Relaxed structures: SrCuInSe3

Films of SrCuInSe3 with (010) faces were cut to different thicknesses. Each has the bulk's composition, and bare surfaces. Indices refer to the conventional cell of the ordered crystal (P21/m). The in-plane lattice was held at the bulk's, and all atoms relaxed.

SrCuInSe3 (P21/m), relaxed in HSE06:
{"group": "P2_1/m", "cell": {"a": 8.44, "b": 4.09, "c": 8.832, "beta": 104.1}, "sites": [["Cu", "2e", 0.0694, 0.75, 0.5759], ["In", "2e", 0.3317, 0.25, 0.8457], ["Se", "2e", 0.1102, 0.75, 0.8658], ["Se", "2e", 0.2306, 0.25, 0.5303], ["Se", "2e", 0.438, 0.25, 0.158], ["Sr", "2e", 0.1845, 0.75, 0.2452]]}

SrCuInSe3 (P21/m), relaxed in r2SCAN+D3(BJ)-ATM:
{"group": "P2_1/m", "cell": {"a": 8.396, "b": 4.061, "c": 8.782, "beta": 103.77}, "sites": [["Cu", "2e", 0.065, 0.75, 0.5739], ["In", "2e", 0.3325, 0.25, 0.8467], ["Se", "2e", 0.1088, 0.75, 0.8639], ["Se", "2e", 0.2313, 0.25, 0.5303], ["Se", "2e", 0.4373, 0.25, 0.1611], ["Sr", "2e", 0.1842, 0.75, 0.2458]]}

The (010) surface of SrCuInSe3 (P21/m), 4.0 Å film, relaxed in HSE06:
12
Lattice="8.8327 -0.0542 0 -2.0052 8.1979 0 0 0 15.0209" pbc="T T F"
Se 7.528 0.607 5.901
Se 7.203 4.868 5.887
Cu 5.261 0.202 6.67
Se 2.568 6.06 7.084
Sr 1.32 1.69 7.219
In 6.699 2.687 7.227
In 0.128 5.457 7.794
Sr 5.507 6.453 7.802
Se 4.259 2.084 7.937
Cu 1.567 7.942 8.351
Se -0.375 3.276 9.134
Se -0.7 7.537 9.12

The (010) surface of SrCuInSe3 (P21/m), 4.0 Å film, relaxed in PBEsol:
12
Lattice="8.7113 0.0002 0 -1.9272 8.1575 0 0 0 15.0209" pbc="T T F"
Se 7.419 0.631 5.92
Se 7.097 4.881 5.882
Cu 5.243 0.322 6.81
Se 2.595 6.103 6.919
Sr 1.303 1.69 7.191
In 6.596 2.728 7.276
In 0.188 5.43 7.745
Sr 5.481 6.467 7.83
Se 4.189 2.055 8.102
Cu 1.541 7.836 8.211
Se -0.313 3.276 9.139
Se -0.634 7.527 9.101

The (010) surface of SrCuInSe3 (P21/m), 4.0 Å film, relaxed in r2SCAN:
12
Lattice="8.8195 -0.0389 0 -1.9878 8.2291 0 0 0 15.0209" pbc="T T F"
Se 7.5 0.614 5.923
Se 7.178 4.887 5.881
Cu 5.293 0.261 6.782
Se 2.581 6.116 6.988
Sr 1.322 1.71 7.195
In 6.679 2.716 7.255
In 0.152 5.474 7.766
Sr 5.51 6.48 7.826
Se 4.251 2.074 8.033
Cu 1.539 7.929 8.239
Se -0.347 3.303 9.139
Se -0.668 7.577 9.098

The (010) surface of SrCuInSe3 (P21/m), 4.0 Å film, relaxed in r2SCAN+D3(BJ)-ATM:
12
Lattice="8.7816 -0.0297 0 -1.9711 8.161 0 0 0 15.0209" pbc="T T F"
Se 7.475 0.597 5.914
Se 7.152 4.867 5.881
Cu 5.27 0.27 6.78
Se 2.577 6.057 6.975
Sr 1.324 1.708 7.167
In 6.656 2.696 7.249
In 0.155 5.435 7.772
Sr 5.487 6.423 7.854
Se 4.233 2.074 8.046
Cu 1.541 7.861 8.241
Se -0.341 3.264 9.14
Se -0.664 7.535 9.107

The (010) surface of SrCuInSe3 (P21/m), 6.1 Å film, relaxed in HSE06:
18
Lattice="8.8327 -0.0542 0 -2.0052 8.1979 0 0 0 17.0419" pbc="T T F"
Se 1.916 6.929 6.056
Se 7.517 0.669 6.486
Sr 1.76 1.179 6.494
Se 6.53 4.318 6.482
In -0.058 5.465 6.78
Cu 5.294 0.724 7.132
Se 3.924 2.061 8.521
In 7.234 2.506 8.521
Se 0.976 3.633 8.521
Sr 5.125 6.377 8.521
Se -0.857 7.361 8.521
Cu 1.709 7.489 8.521
Cu 5.294 0.724 9.91
In -0.058 5.465 10.262
Sr 1.76 1.179 10.548
Se 7.517 0.669 10.556
Se 6.53 4.318 10.559
Se 1.916 6.929 10.986

The (010) surface of SrCuInSe3 (P21/m), 6.1 Å film, relaxed in PBEsol:
18
Lattice="8.7113 0.0002 0 -1.9272 8.1575 0 0 0 17.0419" pbc="T T F"
Se 2.025 6.948 6.151
Se 7.391 0.655 6.472
Sr 1.75 1.192 6.512
Se 6.45 4.338 6.493
In -0.01 5.454 6.792
Cu 5.226 0.755 7.224
Se 3.871 2.166 8.521
In 7.106 2.528 8.521
Se 0.99 3.589 8.521
Sr 5.03 6.363 8.521
Se -0.822 7.366 8.521
Cu 1.73 7.462 8.521
Cu 5.226 0.755 9.818
In -0.01 5.454 10.25
Sr 1.75 1.192 10.53
Se 6.45 4.338 10.549
Se 7.391 0.655 10.57
Se 2.025 6.948 10.891

The (010) surface of SrCuInSe3 (P21/m), 6.1 Å film, relaxed in r2SCAN:
18
Lattice="8.8195 -0.0389 0 -1.9878 8.2291 0 0 0 17.0419" pbc="T T F"
Se 1.981 6.963 6.129
Se 7.483 0.653 6.454
Sr 1.74 1.182 6.494
Se 6.515 4.356 6.468
In -0.041 5.481 6.768
Cu 5.326 0.777 7.228
Se 3.894 2.12 8.521
In 7.174 2.537 8.521
Se 0.935 3.61 8.521
Sr 5.095 6.409 8.521
Se -0.827 7.378 8.521
Cu 1.774 7.52 8.521
Cu 5.326 0.777 9.814
In -0.041 5.481 10.274
Sr 1.74 1.182 10.548
Se 7.483 0.653 10.588
Se 6.515 4.356 10.573
Se 1.981 6.963 10.913

The (010) surface of SrCuInSe3 (P21/m), 6.1 Å film, relaxed in r2SCAN+D3(BJ)-ATM:
18
Lattice="8.7816 -0.0297 0 -1.9711 8.161 0 0 0 17.0419" pbc="T T F"
Se 2.003 6.904 6.13
Se 7.454 0.641 6.455
Sr 1.744 1.201 6.495
Se 6.482 4.326 6.465
In -0.042 5.445 6.765
Cu 5.291 0.762 7.224
Se 3.899 2.144 8.521
In 7.137 2.511 8.521
Se 0.933 3.584 8.521
Sr 5.064 6.339 8.521
Se -0.817 7.336 8.521
Cu 1.768 7.44 8.521
Cu 5.291 0.762 9.818
In -0.042 5.445 10.277
Sr 1.744 1.201 10.547
Se 7.454 0.641 10.587
Se 6.482 4.326 10.577
Se 2.003 6.904 10.912

The (010) surface of SrCuInSe3 (P21/m), 8.1 Å film, relaxed in HSE06:
24
Lattice="8.8327 -0.0542 0 -2.0052 8.1979 0 0 0 19.0628" pbc="T T F"
Se 1.364 6.812 5.375
Se 7.254 0.223 6.179
Sr 1.533 0.839 6.442
Se 6.342 4.481 6.364
Cu 4.856 -0.023 6.593
In -0.123 5.444 6.927
In 6.958 2.303 7.672
Se 0.688 3.274 8.058
Se 4.245 1.74 8.309
Sr 5.063 6.338 8.47
Cu 1.62 7.624 8.8
Se -0.715 7.167 8.893
Se 7.542 0.977 10.17
Cu 5.208 0.52 10.262
Sr 1.764 1.806 10.593
Se 2.582 6.404 10.754
Se 6.139 4.87 11.005
In -0.131 5.84 11.391
In 6.951 2.7 12.135
Cu 1.972 8.166 12.469
Sr 5.295 7.304 12.62
Se 0.486 3.663 12.699
Se -0.427 7.92 12.883
Se 5.464 1.331 13.687

The (010) surface of SrCuInSe3 (P21/m), 8.1 Å film, relaxed in PBEsol:
24
Lattice="8.7113 0.0002 0 -1.9272 8.1575 0 0 0 19.0628" pbc="T T F"
Se 1.686 6.831 5.671
Se 7.206 0.416 6.146
Se 6.423 4.613 6.31
Sr 1.581 0.908 6.566
Cu 4.9 0.216 6.818
In 0.031 5.487 7.102
In 6.907 2.453 7.724
Se 0.724 3.291 8.279
Sr 4.961 6.4 8.316
Se 4.237 1.884 8.459
Cu 1.666 7.646 8.757
Se -0.669 7.261 8.953
Se 7.453 0.897 10.11
Cu 5.119 0.512 10.306
Se 2.547 6.273 10.604
Sr 1.823 1.758 10.747
Se 6.06 4.867 10.783
In -0.123 5.705 11.339
In 6.753 2.67 11.961
Cu 1.884 7.942 12.245
Sr 5.203 7.249 12.497
Se 0.361 3.545 12.753
Se -0.422 7.741 12.917
Se 5.098 1.326 13.392

The (010) surface of SrCuInSe3 (P21/m), 8.1 Å film, relaxed in r2SCAN:
24
Lattice="8.8195 -0.0389 0 -1.9878 8.2291 0 0 0 19.0628" pbc="T T F"
Se 1.517 6.85 5.487
Se 7.242 0.309 6.166
Se 6.4 4.555 6.334
Sr 1.56 0.87 6.468
Cu 4.878 0.043 6.716
In -0.06 5.49 6.982
In 6.97 2.38 7.695
Se 0.715 3.305 8.134
Se 4.273 1.803 8.362
Sr 5.033 6.394 8.406
Cu 1.643 7.704 8.79
Se -0.684 7.244 8.902
Se 7.515 0.946 10.161
Cu 5.188 0.486 10.273
Sr 1.799 1.797 10.656
Se 2.559 6.387 10.701
Se 6.117 4.885 10.929
In -0.138 5.811 11.368
In 6.891 2.7 12.081
Cu 1.954 8.147 12.347
Sr 5.271 7.32 12.595
Se 0.432 3.635 12.729
Se -0.411 7.881 12.897
Se 5.315 1.341 13.576

The (010) surface of SrCuInSe3 (P21/m), 8.1 Å film, relaxed in r2SCAN+D3(BJ)-ATM:
24
Lattice="8.7816 -0.0297 0 -1.9711 8.161 0 0 0 19.0628" pbc="T T F"
Se 1.578 6.814 5.545
Se 7.244 0.348 6.17
Se 6.405 4.533 6.315
Sr 1.578 0.917 6.495
Cu 4.892 0.115 6.757
In -0.04 5.472 7.009
In 6.954 2.39 7.735
Se 0.72 3.311 8.207
Se 4.262 1.844 8.408
Sr 4.991 6.334 8.367
Cu 1.647 7.649 8.778
Se -0.685 7.222 8.907
Se 7.496 0.909 10.156
Cu 5.164 0.483 10.285
Sr 1.819 1.797 10.696
Se 2.549 6.288 10.655
Se 6.091 4.82 10.856
In -0.143 5.741 11.328
In 6.851 2.659 12.054
Cu 1.918 8.016 12.306
Sr 5.233 7.214 12.568
Se 0.406 3.598 12.748
Se -0.434 7.784 12.892
Se 5.232 1.317 13.518

The (010) surface of SrCuInSe3 (P21/m), 10.1 Å film, relaxed in HSE06:
30
Lattice="8.8327 -0.0542 0 -2.0052 8.1979 0 0 0 21.0838" pbc="T T F"
Se 1.409 7.042 5.259
Se 7.336 0.611 6.442
Se 6.433 4.567 6.432
Sr 1.625 1.07 6.479
Cu 4.955 0.089 6.571
In -0.069 5.625 6.761
In 6.963 2.572 8.168
Se 4.233 1.791 8.321
Se 0.765 3.573 8.28
Sr 5.301 6.584 8.519
Se -0.493 7.325 8.782
Cu 1.993 7.762 9.09
Se 7.614 0.9 10.542
Cu 5.245 1.328 10.542
Sr 1.912 1.767 10.542
Se 6.477 4.366 10.542
In 0.122 5.243 10.542
Se 2.72 6.032 10.542
Cu 1.993 7.762 11.993
Se -0.493 7.325 12.302
Sr 5.301 6.584 12.565
Se 4.233 1.791 12.763
Se 0.765 3.573 12.804
In 6.963 2.572 12.916
In -0.069 5.625 14.323
Cu 4.955 0.089 14.512
Se 7.336 0.611 14.642
Sr 1.625 1.07 14.605
Se 6.433 4.567 14.652
Se 1.409 7.042 15.825

The (010) surface of SrCuInSe3 (P21/m), 10.1 Å film, relaxed in PBEsol:
30
Lattice="8.7113 0.0002 0 -1.9272 8.1575 0 0 0 21.0838" pbc="T T F"
Se 1.582 7.002 5.386
Se 7.213 0.687 6.473
Sr 1.629 1.043 6.541
Se 6.364 4.62 6.465
Cu 4.879 0.142 6.745
In -0.017 5.618 6.812
In 6.891 2.64 8.236
Se 0.822 3.555 8.311
Se 4.174 1.822 8.372
Sr 5.208 6.625 8.522
Se -0.468 7.308 8.83
Cu 1.961 7.743 9.085
Se 7.515 0.938 10.542
Cu 5.152 1.178 10.542
Sr 1.909 1.753 10.542
Se 6.362 4.389 10.542
In 0.145 5.178 10.542
Se 2.715 6.058 10.542
Cu 1.961 7.743 11.999
Se -0.468 7.308 12.254
Sr 5.208 6.625 12.562
Se 4.174 1.822 12.712
In 6.891 2.64 12.848
Se 0.822 3.555 12.773
Cu 4.879 0.142 14.339
In -0.017 5.618 14.272
Sr 1.629 1.043 14.543
Se 7.213 0.687 14.611
Se 6.364 4.62 14.618
Se 1.582 7.002 15.697

The (010) surface of SrCuInSe3 (P21/m), 10.1 Å film, relaxed in r2SCAN:
30
Lattice="8.8195 -0.0389 0 -1.9878 8.2291 0 0 0 21.0838" pbc="T T F"
Se 1.528 7.05 5.335
Se 7.301 0.649 6.446
Se 6.435 4.615 6.425
Sr 1.637 1.069 6.481
Cu 4.94 0.102 6.691
In -0.045 5.647 6.771
In 6.951 2.618 8.192
Se 4.226 1.817 8.342
Se 0.783 3.583 8.29
Sr 5.272 6.632 8.506
Se -0.477 7.358 8.783
Cu 1.996 7.81 9.084
Se 7.574 0.917 10.542
Cu 5.199 1.214 10.542
Sr 1.898 1.753 10.542
Se 6.45 4.406 10.542
In 0.121 5.257 10.542
Se 2.71 6.092 10.542
Cu 1.996 7.81 12
Se -0.477 7.358 12.301
Sr 5.272 6.632 12.577
Se 4.226 1.817 12.742
Se 0.783 3.583 12.794
In 6.951 2.618 12.892
In -0.045 5.647 14.312
Cu 4.94 0.102 14.393
Se 7.301 0.649 14.638
Sr 1.637 1.069 14.603
Se 6.435 4.615 14.659
Se 1.528 7.05 15.749

The (010) surface of SrCuInSe3 (P21/m), 10.1 Å film, relaxed in r2SCAN+D3(BJ)-ATM:
30
Lattice="8.7816 -0.0297 0 -1.9711 8.161 0 0 0 21.0838" pbc="T T F"
Se 1.544 6.986 5.35
Se 6.397 4.576 6.431
Se 7.283 0.642 6.453
Sr 1.639 1.077 6.486
Cu 4.925 0.11 6.711
In -0.051 5.605 6.777
In 6.929 2.597 8.206
Se 0.791 3.56 8.298
Se 4.207 1.822 8.352
Sr 5.24 6.571 8.515
Se -0.479 7.31 8.789
Cu 1.99 7.744 9.089
Se 7.55 0.909 10.542
Cu 5.181 1.215 10.542
Sr 1.898 1.755 10.542
Se 6.417 4.374 10.542
In 0.121 5.222 10.542
Se 2.713 6.027 10.542
Cu 1.99 7.744 11.995
Se -0.479 7.31 12.294
Sr 5.24 6.571 12.569
Se 4.207 1.822 12.732
Se 0.791 3.56 12.785
In 6.929 2.597 12.877
In -0.051 5.605 14.306
Cu 4.925 0.11 14.373
Se 7.283 0.642 14.631
Sr 1.639 1.077 14.598
Se 6.397 4.576 14.652
Se 1.544 6.986 15.734
